Relaxed structures: SrLaAu2P2

A uniaxial stress strained SrLaAu2P2 along [11-20]. Positive strain is tensile. The atoms and the rest of the lattice relaxed, so that the only stress is the imposed one.

SrLaAu2P2 (P-3m1), relaxed in r2SCAN+rVV10+SOC (our DFT code):
{"group": "P-3m1", "cell": {"a": 4.265, "c": 8.54}, "sites": [["Au", "2d", "1/3", "2/3", 0.2622], ["La", "1b", 0, 0, 0.5], ["P", "2d", "1/3", "2/3", 0.7485], ["Sr", "1a", 0, 0, 0]]}

SrLaAu2P2 (P-3m1), relaxed in HSE12s (our DFT code):
{"group": "P-3m1", "cell": {"a": 4.289, "c": 8.572}, "sites": [["Au", "2d", "1/3", "2/3", 0.2605], ["La", "1b", 0, 0, 0.5], ["P", "2d", "1/3", "2/3", 0.7436], ["Sr", "1a", 0, 0, 0]]}

SrLaAu2P2 (P-3m1), relaxed in WC (SIESTA):
{"group": "P-3m1", "cell": {"a": 4.289, "c": 8.427}, "sites": [["Au", "2d", "1/3", "2/3", 0.2641], ["La", "1b", 0, 0, 0.5], ["P", "2d", "1/3", "2/3", 0.7499], ["Sr", "1a", 0, 0, 0]]}

SrLaAu2P2 (P-3m1), -1.2% uniaxial strain along [11-20], relaxed in r2SCAN (our DFT code):
{"group": "C2/m", "cell": {"a": 7.471, "b": 4.244, "c": 8.608, "beta": 90.08}, "sites": [["Au", "4i", 0.1661, 0.5, 0.2626], ["La", "2c", 0, 0, 0.5], ["P", "4i", 0.1651, 0.5, 0.7482], ["Sr", "2a", 0, 0, 0]]}

SrLaAu2P2 (P-3m1), -1.2% uniaxial strain along [11-20], relaxed in PBEsol (our DFT code):
{"group": "C2/m", "cell": {"a": 7.396, "b": 4.202, "c": 8.507, "beta": 90.01}, "sites": [["Au", "4i", 0.1662, 0.5, 0.2599], ["La", "2c", 0, 0, 0.5], ["P", "4i", 0.165, 0.5, 0.7431], ["Sr", "2a", 0, 0, 0]]}

SrLaAu2P2 (P-3m1), -1.2% uniaxial strain along [11-20], relaxed in r2SCAN+rVV10+SOC (our DFT code):
{"group": "C2/m", "cell": {"a": 7.414, "b": 4.213, "c": 8.571, "beta": 90.07}, "sites": [["Au", "4i", 0.166, 0.5, 0.2618], ["La", "2c", 0, 0, 0.5], ["P", "4i", 0.1653, 0.5, 0.7484], ["Sr", "2a", 0, 0, 0]]}

SrLaAu2P2 (P-3m1), -1.2% uniaxial strain along [11-20], relaxed in HSE12s (our DFT code):
{"group": "C2/m", "cell": {"a": 7.455, "b": 4.238, "c": 8.603, "beta": 90.01}, "sites": [["Au", "4i", 0.1664, 0.5, 0.26], ["La", "2c", 0, 0, 0.5], ["P", "4i", 0.1649, 0.5, 0.7434], ["Sr", "2a", 0, 0, 0]]}

SrLaAu2P2 (P-3m1), -1.2% uniaxial strain along [11-20], relaxed in HSE06 (our DFT code):
{"group": "C2/m", "cell": {"a": 7.451, "b": 4.236, "c": 8.609, "beta": 90.01}, "sites": [["Au", "4i", 0.1663, 0.5, 0.2607], ["La", "2c", 0, 0, 0.5], ["P", "4i", 0.165, 0.5, 0.7433], ["Sr", "2a", 0, 0, 0]]}

SrLaAu2P2 (P-3m1), -2.4% uniaxial strain along [11-20], relaxed in r2SCAN (our DFT code):
{"group": "C2/m", "cell": {"a": 7.504, "b": 4.192, "c": 8.638, "beta": 90.13}, "sites": [["Au", "4i", 0.1655, 0.5, 0.2621], ["La", "2c", 0, 0, 0.5], ["P", "4i", 0.1634, 0.5, 0.7481], ["Sr", "2a", 0, 0, 0]]}

SrLaAu2P2 (P-3m1), -2.4% uniaxial strain along [11-20], relaxed in PBEsol (our DFT code):
{"group": "C2/m", "cell": {"a": 7.427, "b": 4.151, "c": 8.54, "beta": 90.01}, "sites": [["Au", "4i", 0.1658, 0.5, 0.2592], ["La", "2c", 0, 0, 0.5], ["P", "4i", 0.1632, 0.5, 0.7426], ["Sr", "2a", 0, 0, 0]]}

SrLaAu2P2 (P-3m1), -2.4% uniaxial strain along [11-20], relaxed in r2SCAN+rVV10+SOC (our DFT code):
{"group": "C2/m", "cell": {"a": 7.443, "b": 4.162, "c": 8.603, "beta": 90.14}, "sites": [["Au", "4i", 0.1653, 0.5, 0.2615], ["La", "2c", 0, 0, 0.5], ["P", "4i", 0.1638, 0.5, 0.7484], ["Sr", "2a", 0, 0, 0]]}

SrLaAu2P2 (P-3m1), -2.4% uniaxial strain along [11-20], relaxed in HSE12s (our DFT code):
{"group": "C2/m", "cell": {"a": 7.48, "b": 4.186, "c": 8.64, "beta": 90.0}, "sites": [["Au", "4i", 0.166, 0.5, 0.2595], ["La", "2c", 0, 0, 0.5], ["P", "4i", 0.163, 0.5, 0.7432], ["Sr", "2a", 0, 0, 0]]}

SrLaAu2P2 (P-3m1), -2.4% uniaxial strain along [11-20], relaxed in HSE06 (our DFT code):
{"group": "C2/m", "cell": {"a": 7.476, "b": 4.184, "c": 8.648, "beta": 90.01}, "sites": [["Au", "4i", 0.1659, 0.5, 0.2602], ["La", "2c", 0, 0, 0.5], ["P", "4i", 0.1631, 0.5, 0.7432], ["Sr", "2a", 0, 0, 0]]}

SrLaAu2P2 (P-3m1), -3.6% uniaxial strain along [11-20], relaxed in r2SCAN (our DFT code):
{"group": "C2/m", "cell": {"a": 7.537, "b": 4.141, "c": 8.671, "beta": 90.21}, "sites": [["Au", "4i", 0.165, 0.5, 0.2619], ["La", "2c", 0, 0, 0.5], ["P", "4i", 0.1615, 0.5, 0.7482], ["Sr", "2a", 0, 0, 0]]}

SrLaAu2P2 (P-3m1), -3.6% uniaxial strain along [11-20], relaxed in PBEsol (our DFT code):
{"group": "C2/m", "cell": {"a": 7.462, "b": 4.1, "c": 8.575, "beta": 90.03}, "sites": [["Au", "4i", 0.1654, 0.5, 0.7415], ["La", "2c", 0, 0, 0.5], ["P", "4i", 0.1611, 0.5, 0.258], ["Sr", "2a", 0, 0, 0]]}

SrLaAu2P2 (P-3m1), -3.6% uniaxial strain along [11-20], relaxed in r2SCAN+rVV10+SOC (our DFT code):
{"group": "C2/m", "cell": {"a": 7.476, "b": 4.111, "c": 8.635, "beta": 90.2}, "sites": [["Au", "4i", 0.1646, 0.5, 0.2612], ["La", "2c", 0, 0, 0.5], ["P", "4i", 0.1622, 0.5, 0.7485], ["Sr", "2a", 0, 0, 0]]}

SrLaAu2P2 (P-3m1), -3.6% uniaxial strain along [11-20], relaxed in HSE12s (our DFT code):
{"group": "C2/m", "cell": {"a": 7.509, "b": 4.135, "c": 8.677, "beta": 90.04}, "sites": [["Au", "4i", 0.1657, 0.5, 0.741], ["La", "2c", 0, 0, 0.5], ["P", "4i", 0.1608, 0.5, 0.2569], ["Sr", "2a", 0, 0, 0]]}

SrLaAu2P2 (P-3m1), -3.6% uniaxial strain along [11-20], relaxed in HSE06 (our DFT code):
{"group": "C2/m", "cell": {"a": 7.505, "b": 4.133, "c": 8.684, "beta": 90.02}, "sites": [["Au", "4i", 0.1655, 0.5, 0.7403], ["La", "2c", 0, 0, 0.5], ["P", "4i", 0.161, 0.5, 0.2568], ["Sr", "2a", 0, 0, 0]]}

SrLaAu2P2 (P-3m1), -3.6% uniaxial strain along [11-20], relaxed in WC (SIESTA):
{"group": "C2/m", "cell": {"a": 7.522, "b": 4.135, "c": 8.531, "beta": 90.27}, "sites": [["Au", "4i", 0.1652, 0.5, 0.2631], ["La", "2c", 0, 0, 0.5], ["P", "4i", 0.1619, 0.5, 0.7506], ["Sr", "2a", 0, 0, 0]]}

SrLaAu2P2 (P-3m1), -3.6% uniaxial strain along [11-20], other dimensions held, relaxed in r2SCAN (our DFT code):
{"group": "C2/m", "cell": {"a": 7.44, "b": 4.141, "c": 8.58, "beta": 90.0}, "sites": [["Au", "4i", 0.1654, 0.5, 0.7395], ["La", "2c", 0, 0, 0.5], ["P", "4i", 0.1628, 0.5, 0.2515], ["Sr", "2a", 0, 0, 0]]}

SrLaAu2P2 (P-3m1), -3.6% uniaxial strain along [11-20], other dimensions held, relaxed in PBEsol (our DFT code):
{"group": "C2/m", "cell": {"a": 7.366, "b": 4.1, "c": 8.477, "beta": 90.0}, "sites": [["Au", "4i", 0.1655, 0.5, 0.7431], ["La", "2c", 0, 0, 0.5], ["P", "4i", 0.1628, 0.5, 0.2577], ["Sr", "2a", 0, 0, 0]]}

SrLaAu2P2 (P-3m1), -3.6% uniaxial strain along [11-20], other dimensions held, relaxed in r2SCAN+rVV10+SOC (our DFT code):
{"group": "C2/m", "cell": {"a": 7.386, "b": 4.111, "c": 8.54, "beta": 90.0}, "sites": [["Au", "4i", 0.1651, 0.5, 0.7401], ["La", "2c", 0, 0, 0.5], ["P", "4i", 0.1633, 0.5, 0.2512], ["Sr", "2a", 0, 0, 0]]}

SrLaAu2P2 (P-3m1), -3.6% uniaxial strain along [11-20], other dimensions held, relaxed in HSE12s (our DFT code):
{"group": "C2/m", "cell": {"a": 7.429, "b": 4.135, "c": 8.572, "beta": 90.0}, "sites": [["Au", "4i", 0.1657, 0.5, 0.7421], ["La", "2c", 0, 0, 0.5], ["P", "4i", 0.1624, 0.5, 0.2564], ["Sr", "2a", 0, 0, 0]]}

SrLaAu2P2 (P-3m1), -3.6% uniaxial strain along [11-20], other dimensions held, relaxed in HSE06 (our DFT code):
{"group": "C2/m", "cell": {"a": 7.425, "b": 4.133, "c": 8.578, "beta": 90.0}, "sites": [["Au", "4i", 0.1655, 0.5, 0.7414], ["La", "2c", 0, 0, 0.5], ["P", "4i", 0.1625, 0.5, 0.2564], ["Sr", "2a", 0, 0, 0]]}
